Relaxed structures: Cd2SSe

Films of Cd2SSe with (100) faces were cut to different thicknesses. Each has the bulk's composition, and bare surfaces. Indices refer to the conventional cell of the ordered crystal (P4/nmm). On the cubic axes of the simpler crystal in which S and Se aren't told apart, (100) is of the type {110}. The in-plane lattice was held at the bulk's, and all atoms relaxed.

Cd2SSe (P4/nmm), relaxed in r2SCAN:
{"group": "P4/nmm", "origin": 2, "cell": {"a": 3.947, "c": 11.124}, "sites": [["Cd", "2c", 0.25, 0.25, 0.3811], ["Cd", "2c", 0.25, 0.25, 0.8665], ["S", "2c", 0.25, 0.25, 0.6211], ["Se", "2c", 0.25, 0.25, 0.1283]]}

Cd2SSe (P4/nmm), relaxed in PBEsol:
{"group": "P4/nmm", "origin": 2, "cell": {"a": 3.901, "c": 11.034}, "sites": [["Cd", "2c", 0.25, 0.25, 0.3812], ["Cd", "2c", 0.25, 0.25, 0.8661], ["S", "2c", 0.25, 0.25, 0.6214], ["Se", "2c", 0.25, 0.25, 0.1276]]}

The (100) surface of Cd2SSe (P4/nmm), 4.0 Å film, relaxed in r2SCAN:
8
Lattice="3.9465 0 0 0 11.124 0 0 0 15.0006" pbc="T T F"
Se 2.96 1.386 6.256
S 2.96 6.954 6.476
Cd 2.96 4.205 6.998
Cd 2.96 9.699 7.05
Cd 0.987 1.425 7.951
Cd 0.987 6.919 8.002
S 0.987 4.17 8.525
Se 0.987 9.738 8.745

The (100) surface of Cd2SSe (P4/nmm), 4.0 Å film, relaxed in PBEsol:
8
Lattice="3.902 0 0 0 11.0356 0 0 0 15.0006" pbc="T T F"
Se 2.926 1.373 6.261
S 2.926 6.9 6.483
Cd 2.926 4.17 6.993
Cd 2.926 9.623 7.042
Cd 0.975 1.412 7.959
Cd 0.975 6.865 8.008
S 0.975 4.135 8.518
Se 0.975 9.662 8.74

The (100) surface of Cd2SSe (P4/nmm), 6.0 Å film, relaxed in r2SCAN:
12
Lattice="3.9465 0 0 0 11.124 0 0 0 17.0013" pbc="T T F"
Se 2.96 1.488 6.491
S 2.96 6.91 6.602
Cd 2.96 4.217 6.71
Cd 2.96 9.494 6.652
Cd 0.987 1.501 8.501
S 0.987 4.248 8.501
Cd 0.987 6.92 8.501
Se 0.987 9.82 8.501
Cd 2.96 4.217 10.292
Cd 2.96 9.494 10.35
S 2.96 6.91 10.399
Se 2.96 1.488 10.51

The (100) surface of Cd2SSe (P4/nmm), 6.0 Å film, relaxed in PBEsol:
12
Lattice="3.902 0 0 0 11.0356 0 0 0 17.0013" pbc="T T F"
Se 2.926 1.469 6.516
S 2.926 6.849 6.627
Cd 2.926 4.189 6.721
Cd 2.926 9.421 6.657
Cd 0.975 1.491 8.501
S 0.975 4.209 8.501
Cd 0.975 6.871 8.501
Se 0.975 9.752 8.501
Cd 2.926 4.189 10.28
Cd 2.926 9.421 10.344
S 2.926 6.849 10.374
Se 2.926 1.469 10.485

The (100) surface of Cd2SSe (P4/nmm), 8.0 Å film, relaxed in r2SCAN:
16
Lattice="3.9465 0 0 0 11.124 0 0 0 19.0019" pbc="T T F"
Se 2.96 3.665 4.717
Cd 0.987 2.679 6.116
Cd 2.96 5.509 6.501
S 2.96 7.857 7.51
Se 0.987 0.834 7.999
S 0.987 4.599 8.127
Cd 2.96 10.266 8.128
Cd 0.987 7.095 9.059
Cd 2.96 4.029 9.943
Cd 0.987 0.858 10.874
S 2.96 6.525 10.875
Se 2.96 10.29 11.003
S 0.987 3.267 11.492
Cd 0.987 5.615 12.501
Cd 2.96 8.445 12.886
Se 0.987 7.459 14.285

The (100) surface of Cd2SSe (P4/nmm), 8.0 Å film, relaxed in PBEsol:
16
Lattice="3.902 0 0 0 11.0356 0 0 0 19.0019" pbc="T T F"
Se 2.926 3.628 4.741
Cd 0.975 2.653 6.152
Cd 2.926 5.451 6.524
S 2.926 7.779 7.523
Se 0.975 0.831 8.028
S 0.975 4.544 8.144
Cd 2.926 10.17 8.142
Cd 0.975 7.03 9.057
Cd 2.926 4.006 9.945
Cd 0.975 0.866 10.86
S 2.926 6.492 10.858
Se 2.926 10.204 10.974
S 0.975 3.256 11.479
Cd 0.975 5.585 12.477
Cd 2.926 8.383 12.85
Se 0.975 7.408 14.261

The (100) surface of Cd2SSe (P4/nmm), 10.0 Å film, relaxed in r2SCAN:
20
Lattice="3.9465 0 0 0 11.124 0 0 0 21.0026" pbc="T T F"
Se 2.96 1.701 6.389
S 2.96 6.726 6.669
Cd 2.96 9.223 6.692
Cd 2.96 4.21 6.812
Cd 0.987 1.524 8.24
Se 0.987 9.841 8.242
Cd 0.987 6.902 8.513
S 0.987 4.268 8.727
Se 2.96 1.257 10.501
Cd 2.96 4.146 10.501
S 2.96 7.244 10.501
Cd 2.96 9.765 10.501
S 0.987 4.268 12.275
Cd 0.987 6.902 12.49
Cd 0.987 1.524 12.762
Se 0.987 9.841 12.76
Cd 2.96 4.21 14.191
S 2.96 6.726 14.333
Cd 2.96 9.223 14.31
Se 2.96 1.701 14.613

The (100) surface of Cd2SSe (P4/nmm), 10.0 Å film, relaxed in PBEsol:
20
Lattice="3.902 0 0 0 11.0356 0 0 0 21.0026" pbc="T T F"
Se 2.926 1.649 6.453
S 2.926 6.683 6.719
Cd 2.926 9.18 6.737
Cd 2.926 4.168 6.854
Cd 0.975 1.512 8.311
Se 0.975 9.768 8.328
Cd 0.975 6.855 8.527
S 0.975 4.223 8.728
Se 2.926 1.269 10.501
Cd 2.926 4.188 10.501
S 2.926 7.125 10.501
Cd 2.926 9.662 10.501
S 0.975 4.223 12.274
Cd 0.975 6.855 12.475
Cd 0.975 1.512 12.692
Se 0.975 9.768 12.674
Cd 2.926 4.168 14.148
S 2.926 6.683 14.283
Cd 2.926 9.18 14.266
Se 2.926 1.649 14.55
